Relaxed structures: Sc2In3AlN6

In Sc2In3AlN6, one N atom in 18 (next to 3 In and 1 Sc) was replaced by Si, P or As. All runs used one cell of 36 atoms, in which the atoms and the lattice relaxed.

Sc2In3AlN6 (P31m), relaxed in r2SCAN (VASP):
{"group": "P31m", "cell": {"a": 6.021, "c": 5.453}, "sites": [["Al", "1a", 0, 0, 0.9985], ["In", "3c", 0, 0.3248, 0.4998], ["N", "1a", 0, 0, 0.3449], ["N", "2b", "1/3", "2/3", 0.3757], ["N", "3c", 0, 0.3075, 0.8995], ["Sc", "2b", "1/3", "2/3", 0.9936]]}

Si substituting for N (next to 3 In and 1 Sc) in Sc2In3AlN6 (P31m), 1 in 18, spin-polarized, relaxed in r2SCAN (VASP):
{"group": "R3", "cell": {"a": 10.511, "c": 16.651}, "sites": [["Al", "9b", 0.0034, 0.3345, 0.6676], ["In", "9b", 0.2083, 0.4252, 0.8435], ["In", "9b", 0.2125, 0.433, 0.4956], ["In", "9b", 0.2164, 0.4416, 0.168], ["N", "3a", 0, 0, 0.4578], ["N", "3a", 0, 0, 0.7988], ["N", "9b", 0, 0.3323, 0.115], ["N", "9b", 0.0009, 0.6674, 0.1261], ["N", "9b", 0.2017, 0.4308, 0.6266], ["N", "9b", 0.2032, 0.4293, 0.9732], ["N", "9b", 0.206, 0.4368, 0.3015], ["Sc", "3a", 0, 0, 0.3307], ["Sc", "3a", 0, 0, 0.6683], ["Sc", "3a", 0, 0, 0.959], ["Sc", "9b", 0.0057, 0.6697, 0.6675], ["Si", "3a", 0, 0, 0.1114]]}

Si substituting for N (next to 3 In and 1 Sc) in Sc2In3AlN6 (P31m), 1 in 18, spin-polarized, relaxed in PBEsol (VASP):
{"group": "R3", "cell": {"a": 10.458, "c": 16.614}, "sites": [["Al", "9b", 0.0037, 0.3351, 0.6677], ["In", "9b", 0.2103, 0.4288, 0.8442], ["In", "9b", 0.212, 0.4315, 0.495], ["In", "9b", 0.2169, 0.4417, 0.169], ["N", "3a", 0, 0, 0.4582], ["N", "3a", 0, 0, 0.7995], ["N", "9b", 0.0006, 0.3312, 0.1156], ["N", "9b", 0.0011, 0.6656, 0.7923], ["N", "9b", 0.203, 0.4317, 0.6262], ["N", "9b", 0.205, 0.4308, 0.9736], ["N", "9b", 0.2073, 0.4375, 0.3023], ["Sc", "3a", 0, 0, 0.3319], ["Sc", "3a", 0, 0, 0.6693], ["Sc", "3a", 0, 0, 0.9541], ["Sc", "9b", 0.0062, 0.6696, 0.6676], ["Si", "3a", 0, 0, 0.1061]]}

P substituting for N (next to 3 In and 1 Sc) in Sc2In3AlN6 (P31m), 1 in 18, relaxed in r2SCAN (VASP):
{"group": "R3", "cell": {"a": 10.534, "c": 16.503}, "sites": [["Al", "9b", 0.0022, 0.3336, 0.6671], ["In", "9b", 0.206, 0.4209, 0.8404], ["In", "9b", 0.2142, 0.4356, 0.4971], ["In", "9b", 0.2165, 0.4421, 0.1665], ["N", "3a", 0, 0, 0.4568], ["N", "3a", 0, 0, 0.7977], ["N", "9b", 0.0001, 0.3349, 0.115], ["N", "9b", 0.0009, 0.6687, 0.4588], ["N", "9b", 0.203, 0.4322, 0.6292], ["N", "9b", 0.2031, 0.4302, 0.9714], ["N", "9b", 0.2056, 0.4372, 0.3005], ["P", "3a", 0, 0, 0.1218], ["Sc", "3a", 0, 0, 0.3292], ["Sc", "3a", 0, 0, 0.6672], ["Sc", "3a", 0, 0, 0.9702], ["Sc", "9b", 0.0029, 0.6689, 0.6662]]}

P substituting for N (next to 3 In and 1 Sc) in Sc2In3AlN6 (P31m), 1 in 18, relaxed in PBEsol (VASP):
{"group": "R3", "cell": {"a": 10.492, "c": 16.446}, "sites": [["Al", "9b", 0.0024, 0.3338, 0.6671], ["In", "9b", 0.2071, 0.4228, 0.8407], ["In", "9b", 0.2142, 0.4347, 0.4968], ["In", "9b", 0.217, 0.4423, 0.1672], ["N", "3a", 0, 0, 0.4568], ["N", "3a", 0, 0, 0.7983], ["N", "9b", 0.0006, 0.3346, 0.1156], ["N", "9b", 0.0014, 0.6667, 0.125], ["N", "9b", 0.2042, 0.4326, 0.6291], ["N", "9b", 0.2046, 0.4315, 0.9717], ["N", "9b", 0.207, 0.438, 0.3012], ["P", "3a", 0, 0, 0.1183], ["Sc", "3a", 0, 0, 0.3298], ["Sc", "3a", 0, 0, 0.668], ["Sc", "3a", 0, 0, 0.9667], ["Sc", "9b", 0.0031, 0.6688, 0.6662]]}

As substituting for N (next to 3 In and 1 Sc) in Sc2In3AlN6 (P31m), 1 in 18, relaxed in r2SCAN (VASP):
{"group": "R3", "cell": {"a": 10.55, "c": 16.542}, "sites": [["Al", "9b", 0.0028, 0.3338, 0.334], ["As", "3a", 0, 0, 0.7853], ["In", "9b", 0.2043, 0.4178, 0.5086], ["In", "9b", 0.2135, 0.4338, 0.163], ["In", "9b", 0.2164, 0.4419, 0.8335], ["N", "3a", 0, 0, 0.1236], ["N", "3a", 0, 0, 0.4661], ["N", "9b", 0.0003, 0.3348, 0.7817], ["N", "9b", 0.0006, 0.6686, 0.1255], ["N", "9b", 0.2025, 0.4316, 0.2949], ["N", "9b", 0.2029, 0.4295, 0.639], ["N", "9b", 0.2058, 0.4375, 0.9675], ["Sc", "3a", 0, 0, 0.3346], ["Sc", "3a", 0, 0, 0.6311], ["Sc", "3a", 0, 0, 0.9962], ["Sc", "9b", 0.0038, 0.6693, 0.3333]]}

As substituting for N (next to 3 In and 1 Sc) in Sc2In3AlN6 (P31m), 1 in 18, relaxed in PBEsol (VASP):
{"group": "R3", "cell": {"a": 10.506, "c": 16.491}, "sites": [["Al", "9b", 0.003, 0.3341, 0.6673], ["As", "3a", 0, 0, 0.1145], ["In", "9b", 0.2057, 0.4201, 0.8424], ["In", "9b", 0.2132, 0.4326, 0.4959], ["In", "9b", 0.217, 0.4422, 0.1677], ["N", "3a", 0, 0, 0.457], ["N", "3a", 0, 0, 0.8002], ["N", "9b", 0.0001, 0.3325, 0.4489], ["N", "9b", 0.0016, 0.6672, 0.1251], ["N", "9b", 0.2038, 0.4322, 0.628], ["N", "9b", 0.2045, 0.4309, 0.9727], ["N", "9b", 0.2072, 0.4383, 0.3017], ["Sc", "3a", 0, 0, 0.3302], ["Sc", "3a", 0, 0, 0.669], ["Sc", "3a", 0, 0, 0.9601], ["Sc", "9b", 0.0042, 0.6693, 0.6666]]}
